Crystal record: Cd5SnS2Se4 (P3m1)

Cd5SnS2Se4 was derived from Cd5ZnS2Se4 (P3m1; itself made from CdSe by substitution) by replacing Zn by Sn.

PBEsol: plane-wave DFT (VASP), gave the structure
PBE0@PBE: hybrid DFT (GPAW), at the PBEsol geometry
PET-OMat-S: machine-learned potential, relaxed for itself

Computing times, on virtual CPUs of a shared server
Method | k-points | One run
PBEsol (VASP) | 7×7×1 | not given
r2SCAN+D3(BJ) (VASP) | 7×7×1 | not given
PBE0@PBE (GPAW) | 4×4×1 | 2.4 min on 4 CPUs
PET-OMat-S | n/a | under 1 s on 1 CPU
One run is the wall time to compute the 12-atom cell from scratch, at fixed geometry with those k-points, plus any analysis of its bands, orbitals and charges, which differs between methods.

A machine-learned potential finds that this structure, once disturbed, distorts and gains at least 25 meV per atom. The PBE0@PBE k-mesh misses a band edge, which was reached by a step of 0.22 eV along the PBEsol bands. The formation energy's elemental references include the S8 molecule.

Method | Band gap (eV) | Formation energy (eV/atom) | Volume per atom (Å³) | Harmonic-mean electron mass (m_e)
PBEsol | 0.60 | −0.491 | 28.25 | 0.141
PBE0@PBE | 1.88 | n/a | n/a | n/a
PET-OMat-S | n/a | −0.551 | 29.87 | n/a

In PBEsol the valence edge is mainly Se p; the conduction edge is mainly Cd s and Se s.

At 0 K, PET-OMat-S finds a vibration that is very soft or unstable.

data_Cd5SnS2Se4
_symmetry_space_group_name_H-M 'P3m1'
_symmetry_Int_Tables_number 156
_cell_length_a 4.245
_cell_length_b 4.245
_cell_length_c 21.726
_cell_angle_alpha 90
_cell_angle_beta 90
_cell_angle_gamma 120
loop_
_atom_site_label
_atom_site_fract_x
_atom_site_fract_y
_atom_site_fract_z
S1 0.3333 0.6667 0.373
S2 0.6667 0.3333 0.2226
Sn1 0.6667 0.3333 0.002
Se1 0.3333 0.6667 0.6958
Se2 0.6667 0.3333 0.8616
Se3 0.6667 0.3333 0.5321
Se4 0.3333 0.6667 0.0672
Cd1 0.3333 0.6667 0.8179
Cd2 0.6667 0.3333 0.6545
Cd3 0.3333 0.6667 0.4905
Cd4 0.6667 0.3333 0.3404
Cd5 0.3333 0.6667 0.1906